Ti2RuRh5 (I4/mmm)

Ti2RuRh5 was derived from TiIr3 (Pm-3m) by replacing 83.3% of the Ir by Rh in an ordered pattern, then replacing Ir by Ru.

The geometry is from r2SCAN (VASP, 450 eV cutoff) under symmetry constraints. Single-point runs followed with RPA@r2SCAN (VASP). Values from PBEsol (VASP) and the machine-learned potential PET-OMAD-S follow a separate relaxation.

Computing times, on virtual CPUs of a shared Intel Xeon server
Method | k-points | One run
r2SCAN (VASP) | 9×9×9 | 2.9 min on 8 CPUs
PBEsol (VASP) | 9×9×9 | 3.7 min on 1 CPU
RPA@r2SCAN (VASP) | n/a | 2.1 h on 16 CPUs
PET-OMAD-S | n/a | under 1 s on 1 CPU
One run is the wall time to compute the 8-atom cell from scratch, at fixed geometry with those k-points, plus any analysis of its bands, orbitals and charges, which differs between methods. The RPA's time for a cell covers about twenty starts of its program, on the primitive cell and several k-meshes, which count as one run.

The RPA's numerical error is about 5 meV per atom in a crystal with a clear gap and 15 in one without, or at times three times that, so it doesn't resolve smaller differences. The density of states is a broadened average over interpolated bands, and can be 20% or more from the value at the Fermi level itself.

Property | r2SCAN | PBEsol | RPA@r2SCAN | PET-OMAD-S
Formation energy (eV/atom) | −0.592 | −0.557 | −0.551 | −0.566
Volume per atom (Å³) | 14.00 | 13.71 | n/a | 13.69
Bulk modulus (GPa) | n/a | n/a | n/a | 238
Density of states at E_F (states/eV per atom) | 0.98 | 1.01 | n/a | n/a

It has no band gap in r2SCAN.

At 0 K, PET-OMAD-S finds no imaginary vibration in a supercell of 64 atoms.

The crystal is tetragonal (I4/mmm). Its primitive cell in fractional coordinates:
a, b, c = 5.409, 5.412, 5.409 Å; α, β, γ = 60.02°, 90°, 60.02°
Ti 0 0 0
Ti 0.5 0 0.5
Rh 0 0.5 0
Rh 0.5 0.5 0.5
Rh 0.5 0 0
Rh 0 0.5 0.5
Rh 0.5 0.5 0
Ru 0 0 0.5